Relaxed structures: Ag2CuAsO4

In Ag2CuAsO4, one O atom in 16 (site 3 of 4) was replaced by H, S or Cl. All runs used one cell of 32 atoms, in which the atoms and the lattice relaxed.

H substituting for O (site 3 of 4) in Ag2CuAsO4 (P1), 1 in 16, spin-polarized, relaxed in r2SCAN:
32
Lattice="-5.2689 -4.9877 0.001 -6.8256 2.8478 -4.7906 0.6086 0.7954 -9.0767" pbc="T T T"
O -7.886 1.96 -12.178
Ag -9.409 -1.141 -11.546
As -6.543 1.124 -11.543
O -7.046 -0.372 -10.955
O -5.842 2.141 -10.381
O -6.258 -3.189 -10.302
Cu -7.658 -1.083 -9.367
Cu -1.964 -1.07 -9.04
Ag 0.514 0.727 -8.948
Ag -4.296 1.175 -8.786
O -3.428 -2.208 -8.225
O -5.696 -0.576 -8.212
O -8.447 -2.004 -7.988
As -4.735 -1.622 -7.28
O -5.53 -3.086 -6.925
Ag -6.674 1.108 -6.872
As -9.405 -1.371 -6.65
Ag -2.351 0.798 -6.534
O -4.134 -0.828 -5.909
O -8.301 -0.348 -5.792
O -9.235 -2.817 -5.643
Cu -5.023 -3.982 -5.078
Cu -5.045 0.998 -4.72
Ag -3.022 -2.335 -4.443
Ag -7.159 -2.336 -4.349
H -5.33 -2.732 -4.178
O -6.123 -0.126 -3.725
O -1.662 -0.864 -3.31
O -3.551 1.159 -3.157
Ag -4.939 -3.476 -2.48
As -2.595 0.094 -2.267
O -3.579 -0.941 -1.296

H substituting for O (site 3 of 4) in Ag2CuAsO4 (P1), 1 in 16, spin-polarized, relaxed in PBEsol:
32
Lattice="-4.9586 -5.0874 0.0745 -6.4259 2.9776 -4.7384 0.6262 0.8886 -9.0199" pbc="T T T"
Ag -9.114 -1.193 -11.265
As -6.178 1.257 -11.339
O -6.85 -0.233 -10.874
O -5.851 -2.937 -10.144
O -5.475 2.139 -10.053
Cu -7.222 -1.033 -9.262
Cu -1.681 -0.848 -9.059
Ag 0.48 0.84 -8.952
Ag -3.826 1.085 -8.666
O -3.197 -2.023 -8.488
O -5.436 -0.483 -8.038
O -7.968 -2.028 -7.938
As -4.337 -1.566 -7.269
O -0.927 -0.718 -7.327
O -4.958 -3.122 -6.855
Ag -6.584 1.005 -6.67
As -8.925 -1.441 -6.56
Ag -2.052 1.006 -6.357
O -4.035 2 -5.962
O -3.673 -0.831 -5.876
O -7.738 -0.69 -5.531
Cu -4.839 1.004 -4.673
Cu -4.872 -4.384 -4.44
Ag -2.863 -2.353 -4.349
Ag -6.528 -2.189 -4.317
H -4.839 -2.824 -4.063
O -5.648 -0.136 -3.469
O -1.307 -0.539 -3.435
O -3.313 1.398 -3.272
As -2.359 0.324 -2.362
Ag -4.581 -2.937 -2.171
O -3.267 -0.893 -1.505

S substituting for O (site 3 of 4) in Ag2CuAsO4 (P1), 1 in 16, relaxed in r2SCAN:
32
Lattice="-5.5114 -5.0933 -0.0278 -7.027 2.7644 -4.3752 0.8164 0.5999 -8.6368" pbc="T T T"
O -7.702 1.868 -11.926
As -6.676 0.935 -10.954
Ag -9.705 -1.826 -10.67
O -7.558 -0.363 -10.308
O -6.333 -3.142 -9.686
O -5.983 1.896 -9.737
Ag -9.225 0.638 -8.873
Cu -7.598 -1.55 -8.791
Cu -2.549 -1.496 -8.652
Ag -4.266 0.678 -8.643
O -5.773 -0.902 -7.663
O -8.503 -2.64 -7.49
O -3.558 -2.649 -7.5
As -4.823 -1.859 -6.624
As -9.697 -1.882 -6.509
Ag -2.307 0.397 -6.376
Ag -7.29 0.48 -6.395
O -5.799 -3.094 -6
O -5.096 1.937 -5.843
O -4.1 -0.87 -5.445
O -8.966 -0.906 -5.33
Cu -5.784 -4.411 -4.548
Cu -5.293 0.698 -4.436
Ag -7.01 2.741 -4.402
Ag -7.414 -2.339 -4.27
S -3.973 -3.463 -3.4
O -6.244 -0.413 -3.23
O -1.218 -0.386 -3.178
O -3.439 1.307 -3.174
As -2.408 0.385 -2.192
Ag -5.476 -2.275 -1.783
O -3.3 -0.823 -1.429

S substituting for O (site 3 of 4) in Ag2CuAsO4 (P1), 1 in 16, relaxed in PBEsol:
32
Lattice="-5.5052 -5.013 0.0267 -6.9996 2.7461 -4.2883 0.8788 0.6139 -8.5593" pbc="T T T"
O -7.625 1.924 -11.774
As -6.594 0.97 -10.794
Ag -9.632 -1.783 -10.469
O -7.509 -0.316 -10.132
O -5.885 1.939 -9.568
O -6.246 -3.015 -9.502
Ag -9.14 0.627 -8.735
Cu -7.526 -1.513 -8.612
Ag -4.18 0.647 -8.573
Cu -2.475 -1.454 -8.537
O -5.731 -0.81 -7.558
O -3.495 -2.595 -7.394
O -8.453 -2.614 -7.342
As -4.771 -1.785 -6.518
As -9.658 -1.824 -6.366
Ag -2.262 0.373 -6.272
Ag -7.276 0.471 -6.272
O -5.777 -3.018 -5.899
O -5.129 1.95 -5.748
O -4.043 -0.789 -5.323
O -8.919 -0.836 -5.176
Cu -5.714 -4.317 -4.429
Cu -5.265 0.701 -4.34
Ag -6.979 2.706 -4.322
Ag -7.382 -2.315 -4.208
S -3.928 -3.348 -3.372
O -6.221 -0.42 -3.151
O -1.178 -0.375 -3.145
O -3.431 1.34 -3.149
As -2.388 0.407 -2.161
Ag -5.447 -2.305 -1.772
O -3.298 -0.81 -1.404

Cl substituting for O (site 3 of 4) in Ag2CuAsO4 (P1), 1 in 16, spin-polarized, relaxed in r2SCAN:
32
Lattice="-5.2752 -4.6543 -0.5461 -7.7652 3.1749 -5.4663 -0.1693 0.6688 -9.1265" pbc="T T T"
Ag -8.077 3.628 -14.219
O -9.504 2.029 -12.884
Ag -11.003 -1.043 -12.777
As -8.237 1.091 -12.235
O -8.998 -0.248 -11.531
O -7.168 -2.427 -11.179
O -7.407 2.04 -11.115
O -3.518 -0.046 -10.482
Cu -8.018 -0.965 -10.075
Ag -5.608 1.637 -9.71
Cu -2.537 -0.95 -9.132
O -9.547 -1.568 -9.001
O -6.598 -0.564 -8.873
O -4.359 -2.273 -8.577
As -5.644 -1.491 -7.787
Ag -3.362 1.045 -7.659
As -10.315 -0.907 -7.559
Ag -7.642 1.563 -7.591
O -6.639 -2.735 -7.151
O -9.134 0.05 -6.77
O -5.113 -0.358 -6.663
O -10.18 -2.339 -6.544
Cu -6.335 -3.883 -5.59
Ag -8.2 -1.908 -5.318
Ag -3.224 -0.651 -5.317
Cu -6.043 1.071 -5.311
Cl -4.189 -2.995 -4.981
O -7.041 -0.145 -4.348
O -1.525 -0.305 -3.475
O -3.92 1.092 -3.297
Ag -4.848 -3.291 -2.406
As -2.661 0.428 -2.407

Cl substituting for O (site 3 of 4) in Ag2CuAsO4 (P1), 1 in 16, spin-polarized, relaxed in PBEsol:
32
Lattice="-5.1901 -4.7078 -0.4861 -7.5569 3.1772 -5.3752 -0.0846 0.695 -9.0732" pbc="T T T"
Ag -7.733 3.647 -14.046
O -9.154 2.137 -12.81
Ag -10.696 -1.016 -12.571
As -7.918 1.153 -12.104
O -8.759 -0.135 -11.372
O -6.995 -2.458 -11.085
O -7.085 2.132 -10.991
Cu -7.796 -0.948 -9.93
Ag -5.449 1.515 -9.474
Cu -2.428 -0.924 -9.147
O -9.323 -1.648 -8.914
O -6.379 -0.52 -8.719
O -4.172 -2.319 -8.46
As -5.437 -1.496 -7.646
Ag -3.198 1.038 -7.611
As -10.092 -1.01 -7.454
Ag -7.454 1.55 -7.394
O -6.501 -2.703 -7.001
O -8.954 0.035 -6.682
O -4.827 -0.397 -6.5
O -9.857 -2.434 -6.428
Cu -6.188 -3.875 -5.489
Ag -2.969 -0.851 -5.272
Cu -5.793 1.041 -5.21
Ag -8.031 -1.855 -5.148
Cl -4.14 -3.03 -4.845
O -6.801 -0.178 -4.251
O -1.551 -0.327 -3.533
O -3.914 1.157 -3.336
As -2.683 0.437 -2.429
Ag -4.821 -3.465 -2.345
O -3.379 -0.741 -1.401
